Orthorhombic CsSmMnSe4 from first principles

The starting structure is that of CsTmSiS4 (P212121), with Tm replaced by Sm, Si replaced by Mn, and S replaced by Se.

Method
VASP relaxed the atoms and the lattice in PBE, with PBE PAW potentials (Mn_pv, Se, Cs_sv, Sm_3), a 520 eV cutoff, Gaussian smearing of 0.05 eV and 4×3×1 k-points along the computed cell's own vectors. The spins are collinear and spin–orbit coupling is left out, so no moment has an orbital part. An atom's moment is the part within a sphere round it, so the atoms' moments needn't add up to the cell's. In a test, such moments on V to Ni lay typically 0.2 to 0.4 μB from measured ordered moments. In a test, a search of spin orders like the one below ended with antiparallel spins for three in four known antiferromagnets, and with parallel ones for seven in eight ferromagnets.

Computing times, on virtual CPUs of a shared Intel Xeon server
Method | k-points | Work | Runs | Total CPU time
PBE (VASP) | 4×3×1 | 1 cell of 28 atoms, relaxed | 7 | 4.5 h
A total includes any relaxation, mostly from another method's geometry, and further runs for band edges, spin states, other properties or references, whose cells and meshes can differ.

The 4f electrons of Sm are frozen in the core, as in Sm³⁺, so no computed moment includes theirs. By Hund's rules the free ion has 0.71 μB, from spin and orbit together, and a crystal's field can lower that. The PBE formation energy is against the pure elements, each relaxed by the same method. It includes the fitted corrections of Wang et al. (2021) that the Materials Project uses: −0.472 eV for each Se. In a test on known compounds, such values lay typically 0.05 eV per atom from measured enthalpies, and over 0.18 in one case of ten. It doesn't show whether the crystal is stable against other compounds.

Results
Net spin moment of the 28-atom cell, without the 4f electrons of Sm: PBE gives 12.00 μB
Formation energy: PBE gives −1.390 eV/atom
Volume: PBE gives 31.18 Å³ per atom

In PBE the state given has parallel spins, and no gap or one of under 0.1 eV. Its spins started with sizes of 5 μB on Mn. The crystal was first relaxed from a start with parallel spins, and two other patterns of signs were then tried at that geometry. The first state is the one given. The nearest other had antiparallel spins that cancel, and lay 7 meV per atom of Mn above it. So small a difference leaves the true order open. The relaxation kept the symmetry of the atoms and their starting spins. Any distortions of under 0.02 Å were then averaged out.

Structure
The crystal is orthorhombic (P212121). Its 28-atom cell in POSCAR format:
CsSmMnSe4
1.0
6.4463 0 0
0 7.1731 0
0 0 18.8824
Mn Se Cs Sm
4 16 4 4
Direct
0.8002 0.0345 0.1602
0.6998 0.9655 0.6602
0.3002 0.4655 0.8398
0.1998 0.5345 0.3398
0.0831 0.9963 0.0889
0.4169 0.0037 0.5889
0.5831 0.5037 0.9111
0.9169 0.4963 0.4111
0.6248 0.9007 0.7767
0.8752 0.0993 0.2767
0.1248 0.5993 0.2233
0.3752 0.4007 0.7233
0.5518 0.2699 0.1443
0.9482 0.7301 0.6443
0.0518 0.2301 0.8557
0.4482 0.7699 0.3557
0.6078 0.7592 0.1487
0.8922 0.2408 0.6487
0.1078 0.7408 0.8513
0.3922 0.2592 0.3513
0.5376 0.0003 0.9639
0.9624 0.9997 0.4639
0.0376 0.4997 0.0361
0.4624 0.5003 0.5361
0.3097 0.9918 0.2297
0.1903 0.0082 0.7297
0.8097 0.5082 0.7703
0.6903 0.4918 0.2703

Spin moments in μB, without the 4f electrons of Sm, in the same order of atoms:
PBE: 2.83 2.83 2.83 2.83 −0.01 −0.01 −0.01 −0.01 −0.05 −0.05 −0.05 −0.05 −0.03 −0.03 −0.03 −0.03 −0.05 −0.05 −0.05 −0.05 0.00 0.00 0.00 0.00 0.05 0.05 0.05 0.05